Relaxed structures: ZnCdTe2

In ZnCdTe2, one Zn atom in 8 was replaced by B, Hg or Bi. All runs used one cell of 32 atoms, in which the atoms and the lattice relaxed.

B substituting for Zn in ZnCdTe2 (P-4m2), 1 in 8, relaxed in LDA (VASP):
{"group": "I-42m", "cell": {"a": 12.307, "c": 12.479}, "sites": [["B", "2a", 0, 0, 0], ["Cd", "16j", 0.0007, 0.2455, 0.7524], ["Te", "8i", 0.1121, 0.1121, 0.104], ["Te", "8i", 0.1277, 0.1277, 0.6125], ["Te", "16j", 0.1243, 0.3741, 0.3828], ["Zn", "2b", 0, 0, 0.5], ["Zn", "4c", 0, 0.5, 0], ["Zn", "8i", 0.2451, 0.2451, 0.9975]]}

Hg substituting for Zn in ZnCdTe2 (P-4m2), 1 in 8, relaxed in LDA (VASP):
{"group": "I-42m", "cell": {"a": 12.45, "c": 12.557}, "sites": [["Cd", "16j", 0.0006, 0.2525, 0.2484], ["Hg", "2b", 0, 0, 0.5], ["Te", "8i", 0.1236, 0.1236, 0.1159], ["Te", "8i", 0.1326, 0.1326, 0.6217], ["Te", "16j", 0.1244, 0.3747, 0.3862], ["Zn", "2a", 0, 0, 0], ["Zn", "4c", 0, 0.5, 0], ["Zn", "8i", 0.2472, 0.2472, 0.0001]]}

Bi substituting for Zn in ZnCdTe2 (P-4m2), 1 in 8, relaxed in LDA (VASP):
{"group": "I-42m", "cell": {"a": 12.689, "c": 12.305}, "sites": [["Bi", "2b", 0, 0, 0.5], ["Cd", "16j", 0.0015, 0.2534, 0.747], ["Te", "8i", 0.1187, 0.1187, 0.8783], ["Te", "8i", 0.1465, 0.1465, 0.3792], ["Te", "16j", 0.1225, 0.3732, 0.1135], ["Zn", "2a", 0, 0, 0], ["Zn", "4c", 0, 0.5, 0], ["Zn", "8i", 0.2362, 0.2362, 0.002]]}
